Relaxed structures: LiHg2AlSe4

Biaxial strain was applied to LiHg2AlSe4 in the (110) plane. Positive strain is tensile. The atoms and the rest of the lattice relaxed, so that the only stress is the imposed one.

LiHg2AlSe4 (I-4), +1% biaxial strain in the (110) plane, relaxed in r2SCAN:
{"group": "C2", "cell": {"a": 8.289, "b": 12.032, "c": 5.911, "beta": 134.47}, "sites": [["Al", "2b", 0, 0.2502, 0.5], ["Hg", "2a", 0, 0.5011, 0], ["Hg", "2b", 0, 0.7514, 0.5], ["Li", "2a", 0, 0.0007, 0], ["Se", "4c", 0.219, 0.1283, 0.4792], ["Se", "4c", 0.2394, 0.3701, 0.9567]]}

LiHg2AlSe4 (I-4), +1% biaxial strain in the (110) plane, relaxed in PBEsol:
{"group": "C2", "cell": {"a": 8.217, "b": 12.001, "c": 5.862, "beta": 134.48}, "sites": [["Al", "2b", 0, 0.2503, 0.5], ["Hg", "2a", 0, 0.5007, 0], ["Hg", "2b", 0, 0.7511, 0.5], ["Li", "2a", 0, 0.0012, 0], ["Se", "4c", 0.2208, 0.1275, 0.4795], ["Se", "4c", 0.2419, 0.3708, 0.9608]]}

LiHg2AlSe4 (I-4), +2% biaxial strain in the (110) plane, relaxed in r2SCAN:
{"group": "C2", "cell": {"a": 8.23, "b": 12.151, "c": 5.919, "beta": 133.96}, "sites": [["Al", "2b", 0, 0.2504, 0.5], ["Hg", "2a", 0, 0.502, 0], ["Hg", "2b", 0, 0.7525, 0.5], ["Li", "2a", 0, 0.0013, 0], ["Se", "4c", 0.2205, 0.1281, 0.4814], ["Se", "4c", 0.2384, 0.3689, 0.9556]]}

LiHg2AlSe4 (I-4), +2% biaxial strain in the (110) plane, relaxed in PBEsol:
{"group": "C2", "cell": {"a": 8.156, "b": 12.12, "c": 5.868, "beta": 133.96}, "sites": [["Al", "2b", 0, 0.2506, 0.5], ["Hg", "2a", 0, 0.5015, 0], ["Hg", "2b", 0, 0.7522, 0.5], ["Li", "2a", 0, 0.0021, 0], ["Se", "4c", 0.2225, 0.1273, 0.4821], ["Se", "4c", 0.2411, 0.3696, 0.9599]]}

LiHg2AlSe4 (I-4), +3% biaxial strain in the (110) plane, relaxed in r2SCAN:
{"group": "C2", "cell": {"a": 8.176, "b": 12.27, "c": 5.928, "beta": 133.48}, "sites": [["Al", "2b", 0, 0.2507, 0.5], ["Hg", "2a", 0, 0.5027, 0], ["Hg", "2b", 0, 0.7533, 0.5], ["Li", "2a", 0, 0.0019, 0], ["Se", "4c", 0.2221, 0.128, 0.484], ["Se", "4c", 0.2373, 0.3677, 0.9545]]}

LiHg2AlSe4 (I-4), +3% biaxial strain in the (110) plane, relaxed in PBEsol:
{"group": "C2", "cell": {"a": 8.099, "b": 12.239, "c": 5.878, "beta": 133.47}, "sites": [["Al", "2b", 0, 0.2509, 0.5], ["Hg", "2a", 0, 0.502, 0], ["Hg", "2b", 0, 0.753, 0.5], ["Li", "2a", 0, 0.0029, 0], ["Se", "4c", 0.2241, 0.1272, 0.485], ["Se", "4c", 0.2404, 0.3684, 0.9592]]}

LiHg2AlSe4 (I-4), +3% biaxial strain in the (110) plane, other dimensions held, relaxed in r2SCAN:
{"group": "C2", "cell": {"a": 8.353, "b": 12.27, "c": 5.996, "beta": 134.15}, "sites": [["Al", "2b", 0, 0.2509, 0.5], ["Hg", "2a", 0, 0.5011, 0], ["Hg", "2b", 0, 0.7509, 0.5], ["Li", "2a", 0, 0.0013, 0], ["Se", "4c", 0.2219, 0.1296, 0.4862], ["Se", "4c", 0.2364, 0.3683, 0.9557]]}

LiHg2AlSe4 (I-4), +3% biaxial strain in the (110) plane, other dimensions held, relaxed in PBEsol:
{"group": "C2", "cell": {"a": 8.282, "b": 12.239, "c": 5.945, "beta": 134.15}, "sites": [["Al", "2b", 0, 0.2491, 0.5], ["Hg", "2a", 0, 0.4991, 0], ["Hg", "2b", 0, 0.749, 0.5], ["Li", "2a", 0, 0.9983, 0], ["Se", "4c", 0.2213, 0.1311, 0.9601], ["Se", "4c", 0.2373, 0.3712, 0.5131]]}
